Computed properties of Pd3Ni2GeSi4 (Amm2)

Pd3Ni2GeSi4 was modelled from Co3Ni2GeSi4 (Amm2; itself made from CoSi by substitution) by replacing Co by Ir, then replacing Ir by Pd.

VASP relaxed the cell in r2SCAN, with PBE PAW potentials (Si, Ni, Ge_d, Pd), a 500 eV cutoff, Gaussian smearing of 0.1 eV. A copy was also relaxed with PBEsol (VASP) and the machine-learned potential SevenNet-0.

Computing times, on virtual CPUs of a shared Intel Xeon server
Method | k-points | One run
r2SCAN (VASP) | 11×8×8 | 4 min on 16 CPUs
PBEsol (VASP) | 11×8×8 | 2 min on 6 CPUs
SevenNet-0 | n/a | under 1 s on 1 CPU
One run is the wall time to compute the 10-atom cell from scratch, at fixed geometry with those k-points, plus any analysis of its bands, orbitals and charges, which differs between methods.

A machine-learned potential finds that this structure, once disturbed, distorts and gains at least 73 meV per atom. The properties listed below are for a state with no moment on Ni. The density of states is a broadened average over interpolated bands, and can be 20% or more from the value at the Fermi level itself.

data_Pd3Ni2GeSi4
_symmetry_space_group_name_H-M 'Amm2'
_symmetry_Int_Tables_number 38
_cell_length_a 2.762
_cell_length_b 3.679
_cell_length_c 28.259
_cell_angle_alpha 90
_cell_angle_beta 90
_cell_angle_gamma 90
loop_
_atom_site_label
_atom_site_fract_x
_atom_site_fract_y
_atom_site_fract_z
Si1 0.5 0 0.5052
Si2 0.5 0 0.8907
Si3 0.5 0 0.3107
Si4 0.5 0 0.1182
Pd1 0 0 0.9662
Pd2 0 0 0.2391
Pd3 0 0 0.578
Ni1 0 0 0.3827
Ni2 0 0 0.8205
Ge1 0.5 0 0.6887

At 0 K, SevenNet-0 finds it unstable, with imaginary vibration at the zone centre (down to 47i cm⁻¹).

Property | Method and value
Formation energy (eV/atom) | r2SCAN gives −0.238, PBEsol gives −0.349, SevenNet-0 gives −0.407
Volume per atom (Å³) | r2SCAN gives 14.36, PBEsol gives 14.14, SevenNet-0 gives 14.55
Density of states at E_F (states/eV per atom) | r2SCAN gives 0.42, PBEsol gives 0.44

It has no band gap in r2SCAN.